Relaxed structures: ZrFeCo4

One point defect at a time was put into ZrFeCo4: Fe vacancy; Fe-on-Co antisite. The perfect cell has 24 atoms. Its lattice was held, and the atoms relaxed.

A neutral Fe vacancy in ZrFeCo4 (F-43m), 24-atom cell, spin-polarized, relaxed in r2SCAN:
{"group": "P-43m", "cell": {"a": 6.738}, "sites": [["Co", "4e", 0.1244, 0.1244, 0.8756], ["Co", "12i", 0.1229, 0.3726, 0.6274], ["Fe", "3d", 0, 0, 0.5], ["Zr", "4e", 0.2583, 0.2583, 0.2583]]}

A neutral Fe vacancy in ZrFeCo4 (F-43m), 24-atom cell, spin-polarized, relaxed in PBEsol:
{"group": "P-43m", "cell": {"a": 6.647}, "sites": [["Co", "4e", 0.1243, 0.1243, 0.8757], ["Co", "12i", 0.1199, 0.3706, 0.6294], ["Fe", "3d", 0, 0, 0.5], ["Zr", "4e", 0.2596, 0.2596, 0.2596]]}

A neutral Fe vacancy in ZrFeCo4 (F-43m), 24-atom cell, spin-polarized, relaxed in r2SCAN+rVV10:
{"group": "P-43m", "cell": {"a": 6.716}, "sites": [["Co", "4e", 0.1244, 0.1244, 0.8756], ["Co", "12i", 0.123, 0.3726, 0.6274], ["Fe", "3d", 0, 0, 0.5], ["Zr", "4e", 0.2583, 0.2583, 0.2583]]}

A neutral Fe-on-Co antisite in ZrFeCo4 (F-43m), 24-atom cell, spin-polarized, relaxed in r2SCAN:
{"group": "R3m", "cell": {"a": 9.528, "c": 11.67}, "sites": [["Co", "9b", 0.0013, 0.5006, 0.6245], ["Co", "9b", 0.0841, 0.1682, 0.7904], ["Co", "9b", 0.1681, 0.084, 0.459], ["Co", "18c", 0.0837, 0.4165, 0.792], ["Fe", "3a", 0, 0, 0.249], ["Fe", "3a", 0, 0, 0.6231], ["Fe", "9b", 0.167, 0.334, 0.5844], ["Zr", "3a", 0, 0, 0.9989], ["Zr", "9b", 0.0032, 0.5016, 0.0006]]}

A neutral Fe-on-Co antisite in ZrFeCo4 (F-43m), 24-atom cell, spin-polarized, relaxed in PBEsol:
{"group": "R3m", "cell": {"a": 9.4, "c": 11.512}, "sites": [["Co", "9b", 0.0005, 0.5002, 0.624], ["Co", "9b", 0.0839, 0.1678, 0.7911], ["Co", "9b", 0.1662, 0.0831, 0.4587], ["Co", "18c", 0.0841, 0.4166, 0.7918], ["Fe", "3a", 0, 0, 0.2495], ["Fe", "3a", 0, 0, 0.6236], ["Fe", "9b", 0.1668, 0.3335, 0.5846], ["Zr", "3a", 0, 0, 0.9995], ["Zr", "9b", 0.002, 0.501, 0.0003]]}

A neutral Fe-on-Co antisite in ZrFeCo4 (F-43m), 24-atom cell, spin-polarized, relaxed in r2SCAN+rVV10:
{"group": "R3m", "cell": {"a": 9.497, "c": 11.632}, "sites": [["Co", "9b", 0.0016, 0.5008, 0.6246], ["Co", "9b", 0.0841, 0.1681, 0.7904], ["Co", "9b", 0.1679, 0.0839, 0.4588], ["Co", "18c", 0.0837, 0.4164, 0.7921], ["Fe", "3a", 0, 0, 0.2491], ["Fe", "3a", 0, 0, 0.6231], ["Fe", "9b", 0.167, 0.334, 0.5843], ["Zr", "3a", 0, 0, 0.9991], ["Zr", "9b", 0.003, 0.5015, 0.0005]]}
